Crystal record: MgPd2Zn (Pm-3m)

This crystal was modelled from MgPd2Zn (Fm-3m) by rearranging the Mg and Zn atoms into a pattern of space group Pm-3m.

r2SCAN: meta-GGA DFT (our DFT code), gave the structure
HSE06: hybrid DFT (our DFT code), at the r2SCAN geometry
SevenNet-0: machine-learned potential, relaxed for itself

Computing times, on virtual CPUs of a shared AMD EPYC server
Method | k-points | One run
r2SCAN (our DFT code) | 5×5×5 | 35 s on 1 CPU
r2SCAN (GPAW) | 5×5×5 | not given
MS0 (VASP) | 5×5×5 | not given
r2SCAN+SOC (our DFT code) | 5×5×5 | 54 s on 2 CPUs
HSE06 (our DFT code) | 5×5×5 | 37 s on 8 CPUs
SevenNet-0 | n/a | under 1 s on 1 CPU
One run is the wall time to compute the 16-atom cell from scratch, at fixed geometry with those k-points, plus any analysis of its bands, orbitals and charges, which differs between methods.

A machine-learned potential finds that this structure, once disturbed, distorts and gains at least 7 meV per atom. HSE06 tends to make a metal's bands too wide and its moments too large, so a GGA is often nearer to measurement. The density of states is a broadened average over interpolated bands, and can be 20% or more from the value at the Fermi level itself. A review of the runs doubts the density of states from r2SCAN (our DFT code), MS0 (VASP), r2SCAN+SOC (our DFT code) and HSE06 (our DFT code), as the k-mesh, or the interpolation on it, may be too coarse.

Property | Method and value
Formation energy (eV/atom) | r2SCAN gives −0.661, SevenNet-0 gives −0.680
Volume per atom (Å³) | r2SCAN gives 14.73, SevenNet-0 gives 15.34
Bulk modulus (GPa) | SevenNet-0 gives 118
Density of states within 0.4 eV of E_F (states/eV per atom) | r2SCAN gives 0.33, HSE06 gives 0.28

It has no band gap in r2SCAN. It has none in HSE06 either. With 7×7×7 k-points in place of 5×5×5, r2SCAN gives a density of states within 0.4 eV of E_F of 0.36 states/eV per atom.

At 0 K, SevenNet-0 finds no imaginary vibration at the zone centre. In r2SCAN another ordering, of space group P4/mmm, lies 12 meV/atom lower.

data_MgPd2Zn
_symmetry_space_group_name_H-M 'Pm-3m'
_symmetry_Int_Tables_number 221
_cell_length_a 6.177
_cell_length_b 6.177
_cell_length_c 6.177
_cell_angle_alpha 90
_cell_angle_beta 90
_cell_angle_gamma 90
loop_
_atom_site_label
_atom_site_fract_x
_atom_site_fract_y
_atom_site_fract_z
Mg1 0 0 0.5
Zn1 0.5 0.5 0.5
Zn2 0 0.5 0.5
Mg2 0 0 0
Pd1 0.2564 0.2564 0.2564